Hexagonal Ta2V3Ge from first principles

The starting structure is Materials Project mp-1218004.

Method
VASP relaxed the atoms and the lattice in PBE, with PBE PAW potentials (V_pv, Ge_d, Ta_pv), a 520 eV cutoff, Gaussian smearing of 0.1 eV and 6×6×3 k-points along the computed cell's own vectors. The spins are collinear and spin–orbit coupling is left out, so no moment has an orbital part. An atom's moment is the part within a sphere round it, so the atoms' moments needn't add up to the cell's.

Computing times, on virtual CPUs of a shared Intel Xeon server
Method | k-points | Work | Runs | Total CPU time
PBE (VASP) | 6×6×3 | 1 cell of 12 atoms, relaxed | 5 | 3.5 h
A total includes any relaxation, mostly from another method's geometry, and further runs for band edges, spin states, other properties or references, whose cells and meshes can differ.

The PBE formation energy is against the pure elements, each relaxed by the same method, and has no fitted corrections. In a test on known compounds, such values lay typically 0.05 eV per atom from measured enthalpies, and over 0.18 in one case of ten. It doesn't show whether the crystal is stable against other compounds.

Results
Property | Method and value
Net spin moment of the 12-atom cell | PBE gives 0.00 μB
Formation energy | PBE gives −0.250 eV/atom
Volume | PBE gives 15.16 Å³ per atom

In PBE the state given has no atom with a moment of 0.1 μB or more, and no gap or one of under 0.1 eV. Its spins started with sizes of 2.5 μB on V. The crystal was first relaxed from a start with parallel spins, and two other patterns of signs were then tried at that geometry. Both ended with much the same moments as the first. An order that wasn't tried may lie lower. The relaxation kept the symmetry of the atoms and their starting spins. Any distortions of under 0.02 Å were then averaged out.

Structure
The crystal is hexagonal (P63/mmc). Its 12-atom cell in POSCAR format:
Ta2V3Ge
1.0
4.9948 0 0
-2.4974 4.3256 0
0 0 8.4173
V Ge Ta
6 2 4
Direct
0.1728 0.3456 0.75
0.6544 0.8272 0.75
0.1728 0.8272 0.75
0.8272 0.6544 0.25
0.3456 0.1728 0.25
0.8272 0.1728 0.25
0 0 0
0 0 0.5
0.6667 0.3333 0.9375
0.3333 0.6667 0.0625
0.3333 0.6667 0.4375
0.6667 0.3333 0.5625

Spin moments in μB, in the same order of atoms:
PBE: 0.00 0.00 0.00 0.00 0.00 0.00 0.00 0.00 0.00 0.00 0.00 0.00